Relaxed structures: HfTi3Si4

Biaxial strain was applied to HfTi3Si4 in the (010) plane. Positive strain is tensile. Indices refer to the conventional cell of the ordered crystal (Pmmm). The atoms and the rest of the lattice relaxed, so that the only stress is the imposed one.

HfTi3Si4 (Pmmm), unstable to distortion according to a learned potential, relaxed in PBEsol (VASP):
{"group": "Pmmm", "cell": {"a": 3.661, "b": 4.27, "c": 7.608}, "sites": [["Hf", "1e", 0, 0.5, 0], ["Si", "2q", 0, 0, 0.2553], ["Si", "2t", 0.5, 0.5, 0.259], ["Ti", "1b", 0.5, 0, 0], ["Ti", "1d", 0.5, 0, 0.5], ["Ti", "1g", 0, 0.5, 0.5]]}

HfTi3Si4 (Pmmm), -1% biaxial strain in the (010) plane, relaxed in PBEsol (VASP):
{"group": "Pmmm", "cell": {"a": 3.624, "b": 4.32, "c": 7.532}, "sites": [["Hf", "1e", 0, 0.5, 0], ["Si", "2q", 0, 0, 0.255], ["Si", "2t", 0.5, 0.5, 0.2596], ["Ti", "1b", 0.5, 0, 0], ["Ti", "1d", 0.5, 0, 0.5], ["Ti", "1g", 0, 0.5, 0.5]]}

HfTi3Si4 (Pmmm), -0.5% biaxial strain in the (010) plane, relaxed in PBEsol (VASP):
{"group": "Pmmm", "cell": {"a": 3.642, "b": 4.296, "c": 7.57}, "sites": [["Hf", "1e", 0, 0.5, 0], ["Si", "2q", 0, 0, 0.2551], ["Si", "2t", 0.5, 0.5, 0.2593], ["Ti", "1b", 0.5, 0, 0], ["Ti", "1d", 0.5, 0, 0.5], ["Ti", "1g", 0, 0.5, 0.5]]}

HfTi3Si4 (Pmmm), +0.5% biaxial strain in the (010) plane, relaxed in PBEsol (VASP):
{"group": "Pmmm", "cell": {"a": 3.679, "b": 4.242, "c": 7.646}, "sites": [["Hf", "1e", 0, 0.5, 0], ["Si", "2q", 0, 0, 0.2554], ["Si", "2t", 0.5, 0.5, 0.2588], ["Ti", "1b", 0.5, 0, 0], ["Ti", "1d", 0.5, 0, 0.5], ["Ti", "1g", 0, 0.5, 0.5]]}

HfTi3Si4 (Pmmm), +1% biaxial strain in the (010) plane, relaxed in PBEsol (VASP):
{"group": "Pmmm", "cell": {"a": 3.697, "b": 4.207, "c": 7.684}, "sites": [["Hf", "1e", 0, 0.5, 0], ["Si", "2q", 0, 0, 0.2555], ["Si", "2t", 0.5, 0.5, 0.2585], ["Ti", "1b", 0.5, 0, 0], ["Ti", "1d", 0.5, 0, 0.5], ["Ti", "1g", 0, 0.5, 0.5]]}

HfTi3Si4 (Pmmm), +1% biaxial strain in the (010) plane, other dimensions held, relaxed in PBEsol (VASP):
{"group": "Pmmm", "cell": {"a": 3.697, "b": 4.27, "c": 7.684}, "sites": [["Hf", "1e", 0, 0.5, 0], ["Si", "2q", 0, 0, 0.2553], ["Si", "2t", 0.5, 0.5, 0.2587], ["Ti", "1b", 0.5, 0, 0], ["Ti", "1d", 0.5, 0, 0.5], ["Ti", "1g", 0, 0.5, 0.5]]}
